Relaxed structures: U2PtC2

One point defect at a time was put into U2PtC2: Pt vacancy; U vacancy; B interstitial. The perfect cell has 25 atoms. In each cell the atoms and the lattice relaxed.

U2PtC2 (I4/mmm), spin-polarized, relaxed in PBEsol:
{"group": "I4/mmm", "cell": {"a": 3.481, "c": 12.376}, "sites": [["C", "4e", 0, 0, 0.1687], ["Pt", "2a", 0, 0, 0], ["U", "4e", 0, 0, 0.3519]]}

U2PtC2 (I4/mmm), spin-polarized, relaxed in r2SCAN (doubtful):
{"group": "I4/mmm", "cell": {"a": 3.55, "c": 12.596}, "sites": [["C", "4e", 0, 0, 0.1673], ["Pt", "2a", 0, 0, 0], ["U", "4e", 0, 0, 0.3508]]}

A neutral Pt vacancy in U2PtC2 (I4/mmm), 25-atom cell, spin-polarized, relaxed in PBEsol:
{"group": "I4/m", "cell": {"a": 7.681, "c": 12.533}, "sites": [["C", "4e", 0, 0, 0.1823], ["C", "16i", 0.0958, 0.3023, 0.3327], ["Pt", "8h", 0.0998, 0.3093, 0.5], ["U", "4e", 0, 0, 0.3605], ["U", "16i", 0.0986, 0.293, 0.15]]}

A neutral Pt vacancy in U2PtC2 (I4/mmm), 25-atom cell, spin-polarized, relaxed in r2SCAN (doubtful):
{"group": "I4/m", "cell": {"a": 7.84, "c": 12.709}, "sites": [["C", "4e", 0, 0, 0.1839], ["C", "16i", 0.0964, 0.3007, 0.3339], ["Pt", "8h", 0.105, 0.3085, 0.5], ["U", "4e", 0, 0, 0.3598], ["U", "16i", 0.098, 0.2948, 0.1504]]}

A neutral U vacancy in U2PtC2 (I4/mmm), 25-atom cell, spin-polarized, relaxed in PBEsol:
{"group": "I4", "cell": {"a": 7.707, "c": 12.405}, "sites": [["C", "2a", 0, 0, 0.1778], ["C", "2a", 0, 0, 0.8423], ["C", "8c", 0.098, 0.2964, 0.3293], ["C", "8c", 0.1018, 0.328, 0.6661], ["Pt", "2a", 0, 0, 0.0099], ["Pt", "8c", 0.0993, 0.3081, 0.4983], ["U", "2a", 0, 0, 0.359], ["U", "8c", 0.095, 0.2966, 0.8488], ["U", "8c", 0.1182, 0.2991, 0.1481]]}

A neutral U vacancy in U2PtC2 (I4/mmm), 25-atom cell, spin-polarized, relaxed in r2SCAN (doubtful):
{"group": "I4", "cell": {"a": 7.84, "c": 12.681}, "sites": [["C", "2a", 0, 0, 0.1751], ["C", "2a", 0, 0, 0.8439], ["C", "8c", 0.102, 0.2961, 0.3301], ["C", "8c", 0.1073, 0.3347, 0.6637], ["Pt", "2a", 0, 0, 0.0103], ["Pt", "8c", 0.1028, 0.3118, 0.4976], ["U", "2a", 0, 0, 0.358], ["U", "8c", 0.094, 0.2971, 0.8497], ["U", "8c", 0.1204, 0.3006, 0.15]]}

A neutral B interstitial in U2PtC2 (I4/mmm), 25-atom cell, spin-polarized, relaxed in PBEsol:
26
Lattice="7.0141 -3.5413 -0.1284 3.4722 7.0132 0.0344 1.6906 -5.206 6.1247" pbc="T T T"
Pt 3.43 3.418 0.016
Pt 7.04 3.501 -0.049
U 5.429 1.602 1.461
U 1.688 -1.798 1.808
U 5.234 -1.758 1.767
U 8.766 -1.806 1.802
U 8.775 1.739 1.76
C 7.004 -3.515 1.938
C 3.474 -0.113 1.994
C 7.099 -0.089 1.992
C 6.989 3.498 2.008
C 3.464 3.441 2.17
B 3.983 2.294 3.087
C 5.095 -5.179 3.981
C 8.765 -5.232 3.954
C 8.632 -1.711 4.039
C 5.154 1.784 3.975
C 5.176 -1.766 4.055
U 3.424 -3.503 4.195
U 6.968 -3.515 4.236
U 6.901 -0.001 4.254
U 3.462 0.054 4.271
U 10.333 0.261 4.532
Pt 8.907 -5.299 6.029
Pt 1.716 -5.151 6.097
Pt 5.016 -5.173 6.072
